Relaxed structures: Mg3ZrPd4

One point defect at a time was put into Mg3ZrPd4: Mg vacancy (8-fold site); Zr-on-Pd antisite (8-fold site). The perfect cell has 32 atoms. Its lattice was held, and the atoms relaxed.

Mg3ZrPd4 (P4/mmm), relaxed in r2SCAN (VASP):
{"group": "P4/mmm", "cell": {"a": 3.132, "c": 13.368}, "sites": [["Mg", "1a", 0, 0, 0], ["Mg", "2g", 0, 0, 0.2385], ["Pd", "2h", 0.5, 0.5, 0.1189], ["Pd", "2h", 0.5, 0.5, 0.3615], ["Zr", "1b", 0, 0, 0.5]]}

Mg3ZrPd4 (P4/mmm), relaxed in PBEsol (VASP):
{"group": "P4/mmm", "cell": {"a": 3.097, "c": 13.449}, "sites": [["Mg", "1a", 0, 0, 0], ["Mg", "2g", 0, 0, 0.2398], ["Pd", "2h", 0.5, 0.5, 0.1195], ["Pd", "2h", 0.5, 0.5, 0.3627], ["Zr", "1b", 0, 0, 0.5]]}

A neutral Mg vacancy (8-fold site) in Mg3ZrPd4 (P4/mmm), 32-atom cell, relaxed in r2SCAN (VASP):
{"group": "I4/mmm", "cell": {"a": 6.264, "c": 26.736}, "sites": [["Mg", "2b", 0, 0, 0.5], ["Mg", "4c", 0, 0.5, 0], ["Mg", "4e", 0, 0, 0.1193], ["Mg", "4e", 0, 0, 0.3847], ["Mg", "8g", 0, 0.5, 0.1181], ["Pd", "16m", 0.2425, 0.2425, 0.0573], ["Pd", "16m", 0.2482, 0.2482, 0.3195], ["Zr", "4d", 0, 0.5, 0.25], ["Zr", "4e", 0, 0, 0.2494]]}

A neutral Mg vacancy (8-fold site) in Mg3ZrPd4 (P4/mmm), 32-atom cell, relaxed in PBEsol (VASP):
{"group": "I4/mmm", "cell": {"a": 6.193, "c": 26.898}, "sites": [["Mg", "2b", 0, 0, 0.5], ["Mg", "4c", 0, 0.5, 0], ["Mg", "4e", 0, 0, 0.1203], ["Mg", "4e", 0, 0, 0.3845], ["Mg", "8g", 0, 0.5, 0.1186], ["Pd", "16m", 0.2412, 0.2412, 0.0573], ["Pd", "16m", 0.2475, 0.2475, 0.3191], ["Zr", "4d", 0, 0.5, 0.25], ["Zr", "4e", 0, 0, 0.2493]]}

A neutral Zr-on-Pd antisite (8-fold site) in Mg3ZrPd4 (P4/mmm), 32-atom cell, relaxed in r2SCAN (VASP):
{"group": "I4mm", "cell": {"a": 6.264, "c": 26.736}, "sites": [["Mg", "8c", 0.2338, 0.2338, 0.7459], ["Mg", "8c", 0.2367, 0.2367, 0.8735], ["Mg", "8c", 0.2418, 0.2418, 0.1295], ["Pd", "2a", 0, 0, 0.0646], ["Pd", "2a", 0, 0, 0.1967], ["Pd", "2a", 0, 0, 0.4284], ["Pd", "2a", 0, 0, 0.5713], ["Pd", "2a", 0, 0, 0.6824], ["Pd", "2a", 0, 0, 0.8095], ["Pd", "2a", 0, 0, 0.9385], ["Pd", "4b", 0, 0.5, 0.0699], ["Pd", "4b", 0, 0.5, 0.1881], ["Pd", "4b", 0, 0.5, 0.3096], ["Pd", "4b", 0, 0.5, 0.4331], ["Zr", "2a", 0, 0, 0.3084], ["Zr", "8c", 0.2444, 0.2444, 0.5009]]}

A neutral Zr-on-Pd antisite (8-fold site) in Mg3ZrPd4 (P4/mmm), 32-atom cell, relaxed in PBEsol (VASP):
{"group": "I4mm", "cell": {"a": 6.193, "c": 26.898}, "sites": [["Mg", "8c", 0.2346, 0.2346, 0.7458], ["Mg", "8c", 0.2378, 0.2378, 0.874], ["Mg", "8c", 0.2424, 0.2424, 0.129], ["Pd", "2a", 0, 0, 0.0649], ["Pd", "2a", 0, 0, 0.1958], ["Pd", "2a", 0, 0, 0.4293], ["Pd", "2a", 0, 0, 0.5707], ["Pd", "2a", 0, 0, 0.6823], ["Pd", "2a", 0, 0, 0.81], ["Pd", "2a", 0, 0, 0.9382], ["Pd", "4b", 0, 0.5, 0.0694], ["Pd", "4b", 0, 0.5, 0.1877], ["Pd", "4b", 0, 0.5, 0.3098], ["Pd", "4b", 0, 0.5, 0.4336], ["Zr", "2a", 0, 0, 0.3086], ["Zr", "8c", 0.2449, 0.2449, 0.501]]}
